Relaxed structures: NbNiSi

The crystal structure of NbNiSi was changed from Pnma to P4/nmm, Imma or Imm2. The composition was held, and the atoms and the lattice relaxed within each structure's symmetry.

NbNiSi (Pnma), relaxed in r2SCAN (VASP):
{"group": "Pnma", "cell": {"a": 6.212, "b": 3.667, "c": 7.047}, "sites": [["Nb", "4c", 0.0188, 0.25, 0.8238], ["Ni", "4c", 0.152, 0.25, 0.4329], ["Si", "4c", 0.2193, 0.75, 0.6169]]}

NbNiSi (Pnma), relaxed in PBEsol (VASP):
{"group": "Pnma", "cell": {"a": 6.177, "b": 3.66, "c": 7.02}, "sites": [["Nb", "4c", 0.0189, 0.25, 0.8234], ["Ni", "4c", 0.1527, 0.25, 0.433], ["Si", "4c", 0.2199, 0.75, 0.6171]]}

NbNiSi (Pnma), relaxed in BEEF-vdW (VASP):
{"group": "Pnma", "cell": {"a": 6.247, "b": 3.69, "c": 7.114}, "sites": [["Nb", "4c", 0.0202, 0.25, 0.8244], ["Ni", "4c", 0.1514, 0.25, 0.4338], ["Si", "4c", 0.2214, 0.75, 0.6186]]}

NbNiSi (P4/nmm), relaxed in PBEsol (VASP):
{"group": "P4/nmm", "origin": 2, "cell": {"a": 3.537, "c": 6.383}, "sites": [["Nb", "2c", 0.25, 0.25, 0.6405], ["Ni", "2a", 0.25, 0.75, 0], ["Si", "2c", 0.25, 0.25, 0.2289]]}

NbNiSi (P4/nmm), relaxed in BEEF-vdW (VASP):
{"group": "P4/nmm", "origin": 2, "cell": {"a": 3.574, "c": 6.46}, "sites": [["Nb", "2c", 0.25, 0.25, 0.6403], ["Ni", "2a", 0.25, 0.75, 0], ["Si", "2c", 0.25, 0.25, 0.2306]]}

NbNiSi (Imma), relaxed in PBEsol (VASP):
{"group": "Imma", "cell": {"a": 4.758, "b": 4.875, "c": 6.643}, "sites": [["Nb", "4e", 0, 0.25, 0.3708], ["Ni", "4d", 0.25, 0.25, 0.75], ["Si", "4a", 0, 0, 0]]}

NbNiSi (Imma), relaxed in BEEF-vdW (VASP):
{"group": "Imma", "cell": {"a": 4.812, "b": 4.925, "c": 6.717}, "sites": [["Nb", "4e", 0, 0.25, 0.3704], ["Ni", "4d", 0.25, 0.25, 0.75], ["Si", "4a", 0, 0, 0]]}

NbNiSi (Imm2), relaxed in PBEsol (VASP):
{"group": "Imm2", "cell": {"a": 3.765, "b": 6.274, "c": 6.753}, "sites": [["Nb", "2a", 0, 0, 0.9997], ["Nb", "2b", 0, 0.5, 0.9079], ["Ni", "4d", 0, 0.1943, 0.622], ["Si", "4d", 0, 0.2841, 0.2956]]}

NbNiSi (Imm2), relaxed in BEEF-vdW (VASP):
{"group": "Imm2", "cell": {"a": 3.805, "b": 6.333, "c": 6.837}, "sites": [["Nb", "2a", 0, 0, 0.0007], ["Nb", "2b", 0, 0.5, 0.9067], ["Ni", "4d", 0, 0.195, 0.6218], ["Si", "4d", 0, 0.2851, 0.2959]]}
